Computed properties of ZnSnF6 (I4/m)

ZnSnF6 was derived from CuZrF6 (C2/m) by replacing Zr by Sn, then replacing Cu by Zn.

r2SCAN: meta-GGA DFT (our DFT code), gave the structure
HSE06: hybrid DFT (our DFT code), at the r2SCAN geometry
PBEsol: plane-wave DFT (our DFT code), relaxed for itself
SevenNet-l3i5: machine-learned potential, relaxed for itself

Computing times, on virtual CPUs of a shared AMD EPYC server
Method | k-points | One run
r2SCAN (our DFT code) | 10×10×10 | 89 s on 1 CPU
r2SCAN (GPAW) | 10×10×10 | not given
PBEsol (our DFT code) | 10×10×10 | 48 s on 1 CPU
r2SCAN (our DFT code, second run) | 10×10×10 | 46 s on 1 CPU
TASK (VASP) | 10×10×10 | not given
r2SCAN0 (our DFT code) | 6×6×6 | 51 s on 4 CPUs
HSE06 (our DFT code) | 10×10×10 | 42 s on 12 CPUs
HSE06 (VASP) | 3×3×3 | not given
HSE06+BSE (VASP) | 6×6×6 | not given
SevenNet-l3i5 | n/a | under 1 s on 1 CPU
One run is the wall time to compute the 8-atom cell from scratch, at fixed geometry with those k-points, plus any analysis of its bands, orbitals and charges, which differs between methods. Semilocal runs correct the energies, forces and stresses of HSE06 (VASP) for a coarse k-mesh, and a single run's time leaves them out. The time of a method with +BSE in its name includes its semilocal bands and screening, but not the run whose gap it borrows.

Property | r2SCAN | HSE06 | PBEsol | SevenNet-l3i5
Band gap (eV) | 4.48 | 6.14 | 3.57 | n/a
Formation energy (eV/atom) | −2.673 | n/a | −2.416 | −2.457
Volume per atom (Å³) | 14.99 | n/a | 15.12 | 15.80
Harmonic-mean electron mass (m_e) | 0.501 | 0.496 | 0.486 | n/a
Highest TO phonon at Γ (cm⁻¹) | n/a | n/a | 617 | 586

In r2SCAN the gap is direct; the valence edge is mainly F p and Zn d; the conduction edge is mainly Sn s and Zn s. Excitons were added by the Bethe-Salpeter equation (HSE06+BSE, in VASP), on r2SCAN bands moved rigidly to the gap of HSE06. In tests, such excitons' binding energies lay 10 to 90% above those of published calculations. The ions are held still. In a polar crystal their screening weakens the real binding, at times severalfold if it is well under 1 eV. The equation's k-mesh and limited bands can put its refractive index 5% off, or 10% near the absorption edge. HSE06's gap is often 1 to 3 eV too narrow in a wide-gap crystal, and about 1 eV in a thin film, which puts the excitons too low by as much, and an index up to 15% too high. In HSE06+BSE, the lowest direct exciton's binding energy is 1.43 eV and the mean refractive index at 589 nm is 1.48. The binding energy counts from the smallest direct gap, and that exciton is dark or weak.

A sample of this composition has been made, with a cell that fits R-3 (Hoppe et al., 1972).

At 0 K, PBEsol finds it unstable, with imaginary vibration at the zone centre (down to 47i cm⁻¹).

The crystal is tetragonal (I4/m). Its primitive cell in extended XYZ format, in Å:
8
Lattice="3.8807 -3.9808 -0.0297 3.8807 3.9808 -0.0297 -3.851 0 3.9104" pbc="T T T"
F 3.881 -1.968 -0.03
F 3.881 1.968 -0.03
F -1.893 0 3.45
F 5.804 0 0.401
F 0.46 0 1.958
F 3.45 0 1.893
Zn 0 0 0
Sn 3.881 0 -0.03

Zn has 6 F at 2.01 Å; Sn has 6 F at 1.97 Å.